Tetragonal Hf2ZrTiS8 from first principles

This crystal was built from HfZrO4 (P-4m2; itself made from ZrO2 by substitution) by replacing 50% of the Zr by Ti in an ordered pattern, then replacing O by S.

Method
VASP relaxed the cell in PBEsol, with PBE PAW potentials (S, Ti_sv, Zr_sv, Hf_pv), a 520 eV cutoff, Gaussian smearing of 0.02 eV. That geometry also served for the hybrid HSEsol (VASP). A copy was also relaxed with the machine-learned potential SevenNet-0.

Computing times, on virtual CPUs of a shared server
Method | k-points | One run
PBEsol (VASP) | 4×4×4 | 3.1 min on 1 CPU
HSEsol (VASP) | 2×2×2 | 4.1 min on 2 CPUs
SevenNet-0 | n/a | under 1 s on 1 CPU
One run is the wall time to compute the 12-atom cell from scratch, at fixed geometry with those k-points, plus any analysis of its bands, orbitals and charges, which differs between methods.

A machine-learned potential finds that this structure, once disturbed, distorts and gains at least 162 meV per atom. The formation energy's elemental references include the S8 molecule.

Properties
Property | PBEsol | HSEsol | SevenNet-0
Band gap (eV) | 0.60 | 1.46 | n/a
Formation energy (eV/atom) | −1.315 | n/a | −1.321
Volume per atom (Å³) | 19.63 | n/a | 20.12
Highest TO phonon at Γ (cm⁻¹) | 399 | n/a | 348

In PBEsol the gap is indirect; the valence edge is mainly S p; the conduction edge is mainly Ti d and Zr d.

Stability
At 0 K, PBEsol finds it unstable, with imaginary vibration at the zone centre (down to 54i cm⁻¹).

Structure
The crystal is tetragonal (I-42m). Its primitive cell in POSCAR format:
Hf2ZrTiS8
1.0
-4.3071 4.3071 0
-4.3071 -4.3071 0
4.3071 0 6.3494
S Ti Zr Hf
8 1 1 2
Direct
0.3806 0.8806 0.3081
0.9275 0.4275 0.3081
0.7089 0.2089 0.8178
0.1089 0.6089 0.8178
0.1194 0.0725 0.6919
0.5725 0.6194 0.6919
0.7911 0.8911 0.1822
0.3911 0.2911 0.1822
0.25 0.75 0.5
0.75 0.25 0.5
0 0 0
0.5 0.5 0